Monoclinic TaMoCo2 from first principles

TaMoCo2 was derived from TaNbCo2 (P21/m) by replacing Nb by Mo.

Method
Structure relaxed by r2SCAN in the program VASP. Relaxed separately: PBEsol (VASP) and the machine-learned potential MACE-MPA-0.

Computing times, on virtual CPUs of a shared Intel Xeon server
Method | k-points | One run
r2SCAN (VASP) | 8×10×7 | not given
r2SCAN (GPAW) | 8×10×7 | 12 min on 8 CPUs
PBEsol (VASP) | 8×10×7 | not given
MACE-MPA-0 | n/a | under 1 s on 1 CPU
One run is the wall time to compute the 8-atom cell from scratch, at fixed geometry with those k-points, plus any analysis of its bands, orbitals and charges, which differs between methods.

The cell's proportions changed by 32% as it relaxed. The properties listed below are for a state with no moment on Co. The density of states is a broadened average over interpolated bands, and can be 20% or more from the value at the Fermi level itself.

Structure
Monoclinic, P21/m (No. 11), with a = 5.088 Å, b = 4.311 Å, c = 5.384 Å, β = 115.4°
Co 2e (0.333, 1/4, 0.682), 2e (0.322, 1/4, 0.160)
Mo 2e (0.816, 1/4, 0.106)
Ta 2e (0.197, 3/4, 0.400)

Properties
Property | r2SCAN | PBEsol | MACE-MPA-0
Formation energy (eV/atom) | 0.055 | −0.091 | −0.080
Volume per atom (Å³) | 13.33 | 13.10 | 13.44
Bulk modulus (GPa) | n/a | n/a | 239
Density of states at E_F (states/eV per atom) | 0.89 | 1.03 | n/a

It has no band gap in r2SCAN, and the states at the Fermi level are mainly Co d and Mo d.

Stability
At 0 K, MACE-MPA-0 finds no imaginary vibration in a supercell of 64 atoms. In r2SCAN it is unstable against its elements.